Relaxed structures: Sn2Ge5Si

Shear strain was applied to Sn2Ge5Si between [0001] and [11-20]. The strain is the decrease of the right angle between them, in hundredths of a radian. Only the atoms relaxed in the strained cells.

Sn2Ge5Si (P3m1), +1.2% shear strain between [0001] and [11-20], relaxed in r2SCAN (VASP):
8
Lattice="0.0124 2.0672 -3.5806 0.0124 2.0672 3.5806 13.7072 0.0824 0" pbc="T T T"
Ge 0.518 2.068 -1.193
Ge 2.967 2.09 -1.193
Ge 7.304 2.112 -1.194
Ge 9.794 2.123 -1.194
Sn 3.956 2.088 1.194
Si 6.568 2.112 1.193
Ge 10.581 2.123 1.193
Sn 13.24 2.152 1.194

Sn2Ge5Si (P3m1), +1.2% shear strain between [0001] and [11-20], relaxed in PBEsol (GPAW):
8
Lattice="0.0124 2.0627 -3.5728 0.0124 2.0627 3.5728 13.6963 0.0822 0" pbc="T T T"
Ge 0.518 2.063 -1.191
Ge 2.967 2.085 -1.191
Ge 7.296 2.108 -1.191
Ge 9.784 2.119 -1.191
Sn 3.969 2.082 1.191
Si 6.571 2.109 1.191
Ge 10.565 2.118 1.191
Sn 13.215 2.147 1.191

Sn2Ge5Si (P3m1), +2.4% shear strain between [0001] and [11-20], relaxed in r2SCAN (VASP):
8
Lattice="0.0248 2.0672 -3.5806 0.0248 2.0672 3.5806 13.7072 0.1648 0" pbc="T T T"
Ge 0.53 2.068 -1.193
Ge 2.979 2.113 -1.192
Ge 7.317 2.157 -1.193
Ge 9.806 2.18 -1.195
Sn 3.969 2.109 1.194
Si 6.581 2.157 1.193
Ge 10.594 2.179 1.192
Sn 13.252 2.236 1.194

Sn2Ge5Si (P3m1), +2.4% shear strain between [0001] and [11-20], relaxed in PBEsol (GPAW):
8
Lattice="0.0247 2.0627 -3.5728 0.0247 2.0627 3.5728 13.6963 0.1644 0" pbc="T T T"
Ge 0.53 2.063 -1.191
Ge 2.979 2.107 -1.191
Ge 7.308 2.153 -1.191
Ge 9.796 2.176 -1.191
Sn 3.981 2.102 1.191
Si 6.583 2.155 1.191
Ge 10.578 2.173 1.191
Sn 13.227 2.232 1.191

Sn2Ge5Si (P3m1), +3.6% shear strain between [0001] and [11-20], relaxed in r2SCAN (VASP):
8
Lattice="0.0371 2.0672 -3.5806 0.0371 2.0672 3.5806 13.7072 0.2472 0" pbc="T T T"
Ge 0.543 2.067 -1.193
Ge 2.991 2.135 -1.192
Ge 7.329 2.202 -1.193
Ge 9.818 2.237 -1.194
Sn 3.982 2.128 1.194
Si 6.593 2.202 1.193
Ge 10.606 2.235 1.192
Sn 13.264 2.32 1.194

Sn2Ge5Si (P3m1), +3.6% shear strain between [0001] and [11-20], relaxed in PBEsol (GPAW):
8
Lattice="0.0371 2.0627 -3.5728 0.0371 2.0627 3.5728 13.6963 0.2467 0" pbc="T T T"
Ge 0.543 2.063 -1.19
Ge 2.991 2.129 -1.19
Ge 7.32 2.198 -1.191
Ge 9.809 2.232 -1.191
Sn 3.994 2.121 1.191
Si 6.595 2.201 1.19
Ge 10.591 2.228 1.19
Sn 13.239 2.317 1.191
